Relaxed structures: MnBi2Te4

In MnBi2Te4, one Te atom in 16 (next to 3 Mn) was replaced by Cl, Br or I. All runs used one cell of 28 atoms, in which the atoms and the lattice relaxed.

MnBi2Te4 (R-3m), spin-polarized, relaxed in PBE+D3(BJ) (VASP):
{"group": "R-3m", "cell": {"a": 4.28, "c": 40.345}, "sites": [["Bi", "6c", 0, 0, 0.4232], ["Mn", "3a", 0, 0, 0], ["Te", "6c", 0, 0, 0.1338], ["Te", "6c", 0, 0, 0.2963]]}

Cl substituting for Te (next to 3 Mn) in MnBi2Te4 (R-3m), 1 in 16, spin-polarized, relaxed in PBE+D3(BJ) (VASP):
{"group": "R3m", "cell": {"a": 8.508, "c": 40.45}, "sites": [["Bi", "3a", 0, 0, 0.0767], ["Bi", "3a", 0, 0, 0.9227], ["Bi", "9b", 0.0006, 0.5003, 0.923], ["Bi", "9b", 0.17, 0.34, 0.41], ["Cl", "3a", 0, 0, 0.8017], ["Mn", "3a", 0, 0, 0.4994], ["Mn", "9b", 0.0023, 0.5011, 0.5], ["Te", "3a", 0, 0, 0.2037], ["Te", "3a", 0, 0, 0.3683], ["Te", "3a", 0, 0, 0.6337], ["Te", "9b", 0.0005, 0.5003, 0.2031], ["Te", "9b", 0.001, 0.5005, 0.7961], ["Te", "9b", 0.1668, 0.3337, 0.9672], ["Te", "9b", 0.1669, 0.3338, 0.6986]]}

Br substituting for Te (next to 3 Mn) in MnBi2Te4 (R-3m), 1 in 16, spin-polarized, relaxed in PBE+D3(BJ) (VASP):
{"group": "R3m", "cell": {"a": 8.542, "c": 40.348}, "sites": [["Bi", "3a", 0, 0, 0.0772], ["Bi", "3a", 0, 0, 0.9223], ["Bi", "9b", 0.0017, 0.5009, 0.0763], ["Bi", "9b", 0.1672, 0.3344, 0.2566], ["Br", "3a", 0, 0, 0.7975], ["Mn", "3a", 0, 0, 0.4998], ["Mn", "9b", 0.1694, 0.3387, 0.8343], ["Te", "3a", 0, 0, 0.2045], ["Te", "3a", 0, 0, 0.3664], ["Te", "3a", 0, 0, 0.6342], ["Te", "9b", 0.0007, 0.5004, 0.6337], ["Te", "9b", 0.001, 0.5005, 0.7963], ["Te", "9b", 0.1668, 0.3336, 0.6992], ["Te", "9b", 0.167, 0.3341, 0.5363]]}

I substituting for Te (next to 3 Mn) in MnBi2Te4 (R-3m), 1 in 16, spin-polarized, relaxed in PBE+D3(BJ) (VASP):
{"group": "R3m", "cell": {"a": 8.552, "c": 40.491}, "sites": [["Bi", "3a", 0, 0, 0.0777], ["Bi", "3a", 0, 0, 0.9219], ["Bi", "9b", 0.0098, 0.5049, 0.0752], ["Bi", "9b", 0.1678, 0.3357, 0.257], ["I", "3a", 0, 0, 0.7961], ["Mn", "3a", 0, 0, 0.4998], ["Mn", "9b", 0.1724, 0.3448, 0.8352], ["Te", "3a", 0, 0, 0.2054], ["Te", "3a", 0, 0, 0.3636], ["Te", "3a", 0, 0, 0.6347], ["Te", "9b", 0.0003, 0.5001, 0.2034], ["Te", "9b", 0.0008, 0.5004, 0.7966], ["Te", "9b", 0.0024, 0.5012, 0.6335], ["Te", "9b", 0.1675, 0.3351, 0.6994]]}
